Relaxed structures: TaNbN

Biaxial strain was applied to TaNbN in the (001) plane. Positive strain is tensile. Indices refer to the conventional cell of the ordered crystal (Cm). On the hexagonal axes of the simpler crystal in which Nb and Ta aren't told apart, (001) is of the type {0001}. The atoms and the rest of the lattice relaxed, so that the only stress is the imposed one.

TaNbN (Cm), -1.5% biaxial strain in the (001) plane, relaxed in r2SCAN (VASP):
{"group": "Cm", "cell": {"a": 5.22, "b": 9.043, "c": 5.023, "beta": 90.01}, "sites": [["N", "2a", 0.4962, 0.5, 0.0001], ["N", "4b", 0.0007, 0.3333, 0.4993], ["Nb", "2a", 0.334, 0, 0.2452], ["Nb", "4b", 0.1678, 0.1669, 0.7544], ["Ta", "2a", 0.1659, 0.5, 0.7512], ["Ta", "4b", 0.3336, 0.3328, 0.2481]]}

TaNbN (Cm), -1.5% biaxial strain in the (001) plane, relaxed in PBEsol (VASP):
{"group": "Cm", "cell": {"a": 5.184, "b": 8.98, "c": 4.997, "beta": 90.0}, "sites": [["N", "2a", 0.4973, 0.5, 0.0001], ["N", "4b", 0.0002, 0.3333, 0.5003], ["Nb", "2a", 0.3337, 0, 0.7539], ["Nb", "4b", 0.1675, 0.1668, 0.2466], ["Ta", "2a", 0.1661, 0.5, 0.249], ["Ta", "4b", 0.3336, 0.3329, 0.7516]]}

TaNbN (Cm), -0.75% biaxial strain in the (001) plane, relaxed in r2SCAN (VASP):
{"group": "Cm", "cell": {"a": 5.259, "b": 9.112, "c": 4.99, "beta": 90.01}, "sites": [["N", "2a", 0.4961, 0.5, 0.0002], ["N", "4b", 0.0007, 0.3333, 0.4993], ["Nb", "2a", 0.3338, 0, 0.2453], ["Nb", "4b", 0.1677, 0.1668, 0.7543], ["Ta", "2a", 0.1661, 0.5, 0.751], ["Ta", "4b", 0.3336, 0.3328, 0.2482]]}

TaNbN (Cm), -0.75% biaxial strain in the (001) plane, relaxed in PBEsol (VASP):
{"group": "Cm", "cell": {"a": 5.223, "b": 9.048, "c": 4.966, "beta": 90.0}, "sites": [["N", "2a", 0.4972, 0.5, 0], ["N", "4b", 0.0003, 0.3333, 0.4996], ["Nb", "2a", 0.3336, 0, 0.2463], ["Nb", "4b", 0.1675, 0.1667, 0.7532], ["Ta", "2a", 0.1663, 0.5, 0.7507], ["Ta", "4b", 0.3337, 0.333, 0.2486]]}

TaNbN (Cm), +0.75% biaxial strain in the (001) plane, relaxed in r2SCAN (VASP):
{"group": "Cm", "cell": {"a": 5.339, "b": 9.25, "c": 4.926, "beta": 90.01}, "sites": [["N", "2a", 0.4958, 0.5, 0.0004], ["N", "4b", 0.0008, 0.3333, 0.4992], ["Nb", "2a", 0.3333, 0, 0.2456], ["Nb", "4b", 0.1674, 0.1665, 0.7539], ["Ta", "2a", 0.1667, 0.5, 0.7505], ["Ta", "4b", 0.3339, 0.3331, 0.2487]]}

TaNbN (Cm), +0.75% biaxial strain in the (001) plane, relaxed in PBEsol (VASP):
{"group": "Cm", "cell": {"a": 5.302, "b": 9.185, "c": 4.9, "beta": 90.01}, "sites": [["N", "2a", 0.497, 0.5, 0.0001], ["N", "4b", 0.0004, 0.3333, 0.4996], ["Nb", "2a", 0.3331, 0, 0.2467], ["Nb", "4b", 0.1672, 0.1664, 0.7528], ["Ta", "2a", 0.1668, 0.5, 0.7502], ["Ta", "4b", 0.334, 0.3332, 0.2491]]}

TaNbN (Cm), +1.5% biaxial strain in the (001) plane, relaxed in r2SCAN (VASP):
{"group": "Cm", "cell": {"a": 5.379, "b": 9.319, "c": 4.897, "beta": 90.01}, "sites": [["N", "2a", 0.4956, 0.5, 0.0005], ["N", "4b", 0.0009, 0.3333, 0.4991], ["Nb", "2a", 0.333, 0, 0.2458], ["Nb", "4b", 0.1673, 0.1663, 0.7536], ["Ta", "2a", 0.1671, 0.5, 0.7501], ["Ta", "4b", 0.334, 0.3332, 0.2491]]}

TaNbN (Cm), +1.5% biaxial strain in the (001) plane, other dimensions held, relaxed in r2SCAN (VASP):
{"group": "Cm", "cell": {"a": 5.379, "b": 9.319, "c": 4.955, "beta": 90.01}, "sites": [["N", "2a", 0.4954, 0.5, 0.0005], ["N", "4b", 0.0009, 0.3333, 0.4991], ["Nb", "2a", 0.3331, 0, 0.2458], ["Nb", "4b", 0.1673, 0.1664, 0.7536], ["Ta", "2a", 0.167, 0.5, 0.75], ["Ta", "4b", 0.334, 0.3332, 0.2492]]}

TaNbN (Cm), +1.5% biaxial strain in the (001) plane, other dimensions held, relaxed in PBEsol (VASP):
{"group": "Cm", "cell": {"a": 5.341, "b": 9.253, "c": 4.932, "beta": 90.01}, "sites": [["N", "2a", 0.4967, 0.5, 0.0002], ["N", "4b", 0.0004, 0.3333, 0.4995], ["Nb", "2a", 0.3329, 0, 0.247], ["Nb", "4b", 0.1671, 0.1663, 0.7525], ["Ta", "2a", 0.1672, 0.5, 0.7496], ["Ta", "4b", 0.3341, 0.3333, 0.2496]]}
